Relaxed structures: BaCaPt2Ga2

In BaCaPt2Ga2, one Ca atom in 4 was replaced by Mg or Hf. All runs used one cell of 24 atoms, in which the atoms and the lattice relaxed.

BaCaPt2Ga2 (P-3m1), relaxed in HSE06:
{"group": "P-3m1", "cell": {"a": 4.422, "c": 8.381}, "sites": [["Ba", "1a", 0, 0, 0], ["Ca", "1b", 0, 0, 0.5], ["Ga", "2d", "1/3", "2/3", 0.7095], ["Pt", "2d", "1/3", "2/3", 0.2893]]}

Mg substituting for Ca in BaCaPt2Ga2 (P-3m1), 1 in 4, relaxed in r2SCAN (doubtful):
{"group": "P-3m1", "cell": {"a": 8.865, "c": 8.038}, "sites": [["Ba", "1a", 0, 0, 0], ["Ba", "3e", 0, 0.5, 0], ["Ca", "3f", 0, 0.5, 0.5], ["Ga", "2d", "1/3", "2/3", 0.7023], ["Ga", "6i", 0.1638, 0.3276, 0.3101], ["Mg", "1b", 0, 0, 0.5], ["Pt", "2d", "1/3", "2/3", 0.2998], ["Pt", "6i", 0.1649, 0.3298, 0.6944]]}

Mg substituting for Ca in BaCaPt2Ga2 (P-3m1), 1 in 4, relaxed in PBEsol:
{"group": "P-3m1", "cell": {"a": 8.935, "c": 7.658}, "sites": [["Ba", "1a", 0, 0, 0], ["Ba", "3e", 0, 0.5, 0], ["Ca", "3f", 0, 0.5, 0.5], ["Ga", "2d", "1/3", "2/3", 0.6929], ["Ga", "6i", 0.164, 0.3279, 0.3167], ["Mg", "1b", 0, 0, 0.5], ["Pt", "2d", "1/3", "2/3", 0.3072], ["Pt", "6i", 0.1643, 0.3287, 0.6872]]}

Mg substituting for Ca in BaCaPt2Ga2 (P-3m1), 1 in 4, relaxed in HSE06:
{"group": "P-3m1", "cell": {"a": 9.039, "c": 7.788}, "sites": [["Ba", "1a", 0, 0, 0], ["Ba", "3e", 0, 0.5, 0], ["Ca", "3f", 0, 0.5, 0.5], ["Ga", "2d", "1/3", "2/3", 0.6912], ["Ga", "6i", 0.163, 0.326, 0.3199], ["Mg", "1b", 0, 0, 0.5], ["Pt", "2d", "1/3", "2/3", 0.3099], ["Pt", "6i", 0.164, 0.3279, 0.6831]]}

Hf substituting for Ca in BaCaPt2Ga2 (P-3m1), 1 in 4, relaxed in r2SCAN:
{"group": "P-3m1", "cell": {"a": 8.91, "c": 7.982}, "sites": [["Ba", "1a", 0, 0, 0], ["Ba", "3e", 0, 0.5, 0], ["Ca", "3f", 0, 0.5, 0.5], ["Ga", "2d", "1/3", "2/3", 0.7011], ["Ga", "6i", 0.1663, 0.3326, 0.3077], ["Hf", "1b", 0, 0, 0.5], ["Pt", "2d", "1/3", "2/3", 0.2883], ["Pt", "6i", 0.1614, 0.3228, 0.6847]]}

Hf substituting for Ca in BaCaPt2Ga2 (P-3m1), 1 in 4, relaxed in PBEsol:
{"group": "P-3m1", "cell": {"a": 8.915, "c": 7.725}, "sites": [["Ba", "1a", 0, 0, 0], ["Ba", "3e", 0, 0.5, 0], ["Ca", "3f", 0, 0.5, 0.5], ["Ga", "2d", "1/3", "2/3", 0.6957], ["Ga", "6i", 0.1667, 0.3335, 0.3094], ["Hf", "1b", 0, 0, 0.5], ["Pt", "2d", "1/3", "2/3", 0.2905], ["Pt", "6i", 0.1613, 0.3226, 0.6831]]}

Hf substituting for Ca in BaCaPt2Ga2 (P-3m1), 1 in 4, relaxed in HSE06:
{"group": "P-3m1", "cell": {"a": 8.971, "c": 7.926}, "sites": [["Ba", "1a", 0, 0, 0], ["Ba", "3e", 0, 0.5, 0], ["Ca", "3f", 0, 0.5, 0.5], ["Ga", "2d", "1/3", "2/3", 0.6989], ["Ga", "6i", 0.1661, 0.3322, 0.309], ["Hf", "1b", 0, 0, 0.5], ["Pt", "2d", "1/3", "2/3", 0.2885], ["Pt", "6i", 0.1612, 0.3224, 0.6827]]}
